Computed properties of SnTiSe3Te (Cm)

This crystal was modelled from HfTiSe3Te (Cm; itself made from HfSe2 by substitution) by replacing Hf by Sn.

Method
Structure relaxed by r2SCAN+rVV10 in the program VASP. Relaxed separately: rev-vdW-DF2 (VASP).

Computing times, on virtual CPUs of a shared Intel Xeon server
Method | k-points | One run
r2SCAN+rVV10 (VASP) | 10×7×10 | 4.1 min on 8 CPUs
rev-vdW-DF2 (VASP) | 10×7×10 | 1.9 min on 6 CPUs
r2SCAN-L (VASP) | 10×7×10 | 4.2 min on 2 CPUs
HSE06 (VASP) | 10×6×10 | 60 min on 16 CPUs
One run is the wall time to compute the 6-atom cell from scratch, at fixed geometry with those k-points, plus any analysis of its bands, orbitals and charges, which differs between methods. HSE06 (VASP) takes its exact exchange from every second k-point along each axis.

The density of states is a broadened average over interpolated bands, and can be 20% or more from the value at the Fermi level itself.

Structure
The crystal is monoclinic (Cm). Its primitive cell in JSON:
{"lattice_angstrom": [[0.0, 3.6863, 0.0], [-3.0371, 0.0, 5.9902], [7.2024, -1.8432, -0.0899]], "species": ["Ti", "Se", "Se", "Se", "Te", "Sn"], "fractional": [[0.5164, 0.525, 0.0327], [0.1248, 0.7835, 0.2497], [0.382, 0.6811, 0.7639], [0.6179, 0.2975, 0.2358], [0.8654, 0.218, 0.7308], [0.9935, 0.9949, 0.9871]]}

Properties
Method | Formation energy (eV/atom) | Volume per atom (Å³) | Density of states at E_F (states/eV per atom)
r2SCAN+rVV10 | −0.728 | 26.34 | 0.18
rev-vdW-DF2 | −0.618 | 25.91 | 0.27

It has no band gap in r2SCAN+rVV10, and the states at the Fermi level are mainly Ti d and Se p. It has none in HSE06 either.